Relaxed structures: Ba3BPO3

In Ba3BPO3, every Ba atom was replaced by Ca or Sr. Each began in the structure of Ba3BPO3, and the atoms and the lattice relaxed within its symmetry.

Ba3BPO3 (P63/mmc), relaxed in r2SCAN (our DFT code):
{"group": "P6_3/mmc", "cell": {"a": 5.515, "c": 13.617}, "sites": [["B", "2c", "1/3", "2/3", 0.25], ["Ba", "2b", 0, 0, 0.25], ["Ba", "4f", "1/3", "2/3", 0.5989], ["O", "6h", 0.0429, 0.5215, 0.25], ["P", "2a", 0, 0, 0]]}

Ba3BPO3 (P63/mmc), relaxed in PBEsol+D3(BJ) (SIESTA):
{"group": "P6_3/mmc", "cell": {"a": 5.432, "c": 13.107}, "sites": [["B", "2c", "1/3", "2/3", 0.25], ["Ba", "2b", 0, 0, 0.25], ["Ba", "4f", "1/3", "2/3", 0.5947], ["O", "6h", 0.0363, 0.5181, 0.25], ["P", "2a", 0, 0, 0]]}

Ca3BPO3 (P63/mmc), relaxed in r2SCAN (our DFT code):
{"group": "P6_3/mmc", "cell": {"a": 5.052, "c": 11.869}, "sites": [["B", "2c", "1/3", "2/3", 0.25], ["Ca", "2b", 0, 0, 0.25], ["Ca", "4f", "1/3", "2/3", 0.6029], ["O", "6h", 0.021, 0.5105, 0.25], ["P", "2a", 0, 0, 0]]}

Ca3BPO3 (P63/mmc), relaxed in PBEsol+D3(BJ) (SIESTA):
{"group": "P6_3/mmc", "cell": {"a": 4.995, "c": 11.569}, "sites": [["B", "2c", "1/3", "2/3", 0.25], ["Ca", "2b", 0, 0, 0.25], ["Ca", "4f", "1/3", "2/3", 0.5993], ["O", "6h", 0.0156, 0.5078, 0.25], ["P", "2a", 0, 0, 0]]}

Sr3BPO3 (P63/mmc), relaxed in r2SCAN (our DFT code):
{"group": "P6_3/mmc", "cell": {"a": 5.262, "c": 12.742}, "sites": [["B", "2c", "1/3", "2/3", 0.25], ["O", "6h", 0.0309, 0.5155, 0.25], ["P", "2a", 0, 0, 0], ["Sr", "2b", 0, 0, 0.25], ["Sr", "4f", "1/3", "2/3", 0.6009]]}

Sr3BPO3 (P63/mmc), relaxed in PBEsol+D3(BJ) (SIESTA):
{"group": "P6_3/mmc", "cell": {"a": 5.196, "c": 12.381}, "sites": [["B", "2c", "1/3", "2/3", 0.25], ["O", "6h", 0.025, 0.5125, 0.25], ["P", "2a", 0, 0, 0], ["Sr", "2b", 0, 0, 0.25], ["Sr", "4f", "1/3", "2/3", 0.5973]]}

Sr3BPO3 (P63/mmc), held on the lattice of Ba3BPO3, relaxed in r2SCAN (our DFT code):
{"group": "P6_3/mmc", "cell": {"a": 5.515, "c": 13.617}, "sites": [["B", "2c", "1/3", "2/3", 0.25], ["O", "6h", 0.0408, 0.5204, 0.25], ["P", "2a", 0, 0, 0], ["Sr", "2b", 0, 0, 0.25], ["Sr", "4f", "1/3", "2/3", 0.6088]]}

Sr3BPO3 (P63/mmc), held on the lattice of Ba3BPO3, relaxed in PBEsol+D3(BJ) (SIESTA):
{"group": "P6_3/mmc", "cell": {"a": 5.432, "c": 13.107}, "sites": [["B", "2c", "1/3", "2/3", 0.25], ["O", "6h", 0.0342, 0.5171, 0.25], ["P", "2a", 0, 0, 0], ["Sr", "2b", 0, 0, 0.25], ["Sr", "4f", "1/3", "2/3", 0.605]]}
